Trigonal CoNiZr2O6 from first principles

CoNiZr2O6 was built from CoNiTi2O6 (R3; itself made from NiTiO3 by substitution) by replacing Ti by Zr.

Method
PBEsol: plane-wave DFT (GPAW), gave the structure
CHGNet 0.3.0: machine-learned potential, relaxed for itself
LDA: plane-wave DFT (VASP), at the PBEsol geometry

Computing times, on virtual CPUs of a shared server
Method | k-points | One run
PBEsol (GPAW) | 8×8×8 | 6.2 min on 8 CPUs
LDA (VASP) | 8×8×8 | not given
CHGNet 0.3.0 | n/a | under 1 s on 1 CPU
One run is the wall time to compute the 10-atom cell from scratch, at fixed geometry with those k-points, plus any analysis of its bands, orbitals and charges, which differs between methods.

Bulk CoNiZr2O6 was computed with parallel spins. At its relaxed geometry under PBEsol, one antiparallel start ends within 15 meV per magnetic atom, so the true order is left open.

Properties
Band gap (eV): PBEsol gives 0.29, LDA gives 0.00
Formation energy (eV/atom): PBEsol gives −2.222
Spin moment per atom (μB): PBEsol gives 0.50, LDA gives 0.50
Volume per atom (Å³): PBEsol gives 11.17, CHGNet 0.3.0 gives 11.92
Bulk modulus (GPa): CHGNet 0.3.0 gives 111

The PBEsol gap is so narrow that the bands may be crossed or inverted. The force field rigid-ion Morse disagrees on the bulk modulus, giving 152 GPa. Local-orbital PBE in the program CP2K has no result, as it didn't converge within the allowed steps.

Stability
At 0 K, CHGNet 0.3.0 finds no imaginary vibration in a supercell of 80 atoms.

Structure
The crystal is trigonal (R3). Its primitive cell in POSCAR format:
CoNiZr2O6
1.0
-4.5812 2.6535 1.532
-4.5812 0 -3.064
-4.5812 -2.6535 1.532
O Zr Co Ni
6 2 1 1
Direct
0.7513 0.0457 0.4493
0.0457 0.4493 0.7513
0.4493 0.7513 0.0457
0.2499 0.9481 0.5481
0.9481 0.5481 0.2499
0.5481 0.2499 0.9481
0.8597 0.8597 0.8597
0.1409 0.1409 0.1409
0.3568 0.3568 0.3568
0.6501 0.6501 0.6501